Relaxed structures: Ru4Pb3Si

One point defect at a time was put into Ru4Pb3Si: Si vacancy; Pb-on-Si antisite. The perfect cell has 32 atoms. Its lattice was held, and the atoms relaxed.

Ru4Pb3Si (R3), relaxed in PBEsol (VASP):
{"group": "R3", "cell": {"a": 7.449, "c": 8.611}, "sites": [["Pb", "9b", 0.1151, 0.7225, 0.7951], ["Ru", "3a", 0, 0, 0.8665], ["Ru", "9b", 0.016, 0.2378, 0.3881], ["Si", "3a", 0, 0, 0.584]]}

Ru4Pb3Si (R3), relaxed in r2SCAN (VASP):
{"group": "R3", "cell": {"a": 7.491, "c": 8.671}, "sites": [["Pb", "9b", 0.115, 0.7243, 0.7962], ["Ru", "3a", 0, 0, 0.8641], ["Ru", "9b", 0.0109, 0.2355, 0.3886], ["Si", "3a", 0, 0, 0.5817]]}

A neutral Si vacancy in Ru4Pb3Si (R3), 32-atom cell, spin-polarized, relaxed in PBEsol (VASP):
{"group": "R3", "cell": {"a": 14.898, "c": 8.611}, "sites": [["Pb", "9b", 0.0274, 0.7238, 0.4583], ["Pb", "9b", 0.0325, 0.1448, 0.1249], ["Pb", "9b", 0.0405, 0.2256, 0.4657], ["Pb", "9b", 0.184, 0.0557, 0.7832], ["Ru", "3a", 0, 0, 0.9026], ["Ru", "9b", 0.0467, 0.3389, 0.7206], ["Ru", "9b", 0.0617, 0.8402, 0.728], ["Ru", "9b", 0.112, 0.0969, 0.3788], ["Ru", "9b", 0.1636, 0.7182, 0.7283], ["Ru", "9b", 0.1681, 0.342, 0.1977], ["Si", "9b", 0.1596, 0.3378, 0.9192]]}

A neutral Si vacancy in Ru4Pb3Si (R3), 32-atom cell, spin-polarized, relaxed in r2SCAN (VASP) (doubtful):
{"group": "R3", "cell": {"a": 14.982, "c": 8.671}, "sites": [["Pb", "9b", 0.027, 0.7229, 0.4614], ["Pb", "9b", 0.0337, 0.1461, 0.1251], ["Pb", "9b", 0.0403, 0.226, 0.4662], ["Pb", "9b", 0.1821, 0.0551, 0.7828], ["Ru", "3a", 0, 0, 0.9048], ["Ru", "9b", 0.0455, 0.3368, 0.7216], ["Ru", "9b", 0.0608, 0.8389, 0.7277], ["Ru", "9b", 0.1109, 0.0975, 0.3779], ["Ru", "9b", 0.1662, 0.7198, 0.7294], ["Ru", "9b", 0.1687, 0.3426, 0.1946], ["Si", "9b", 0.1594, 0.3377, 0.9171]]}

A neutral Pb-on-Si antisite in Ru4Pb3Si (R3), 32-atom cell, relaxed in PBEsol (VASP):
{"group": "R3", "cell": {"a": 14.898, "c": 8.611}, "sites": [["Pb", "3a", 0, 0, 0.5723], ["Pb", "9b", 0.0237, 0.6388, 0.1463], ["Pb", "9b", 0.0267, 0.1381, 0.1274], ["Pb", "9b", 0.0328, 0.2231, 0.4607], ["Pb", "9b", 0.1946, 0.4696, 0.4631], ["Ru", "3a", 0, 0, 0.8885], ["Ru", "9b", 0.0009, 0.4976, 0.8659], ["Ru", "9b", 0.0532, 0.3409, 0.7194], ["Ru", "9b", 0.0588, 0.8431, 0.7308], ["Ru", "9b", 0.1445, 0.1295, 0.3616], ["Ru", "9b", 0.1574, 0.7127, 0.7186], ["Si", "9b", 0.1665, 0.3391, 0.9192]]}

A neutral Pb-on-Si antisite in Ru4Pb3Si (R3), 32-atom cell, relaxed in r2SCAN (VASP):
{"group": "R3", "cell": {"a": 14.982, "c": 8.671}, "sites": [["Pb", "3a", 0, 0, 0.571], ["Pb", "9b", 0.0245, 0.6401, 0.148], ["Pb", "9b", 0.0273, 0.1385, 0.1287], ["Pb", "9b", 0.0326, 0.2238, 0.4612], ["Pb", "9b", 0.1952, 0.4707, 0.4644], ["Ru", "3a", 0, 0, 0.8887], ["Ru", "9b", 0.0008, 0.4968, 0.8617], ["Ru", "9b", 0.0521, 0.3388, 0.7196], ["Ru", "9b", 0.0566, 0.8407, 0.7306], ["Ru", "9b", 0.1434, 0.1314, 0.3634], ["Ru", "9b", 0.1592, 0.7137, 0.7194], ["Si", "9b", 0.1665, 0.3386, 0.9164]]}
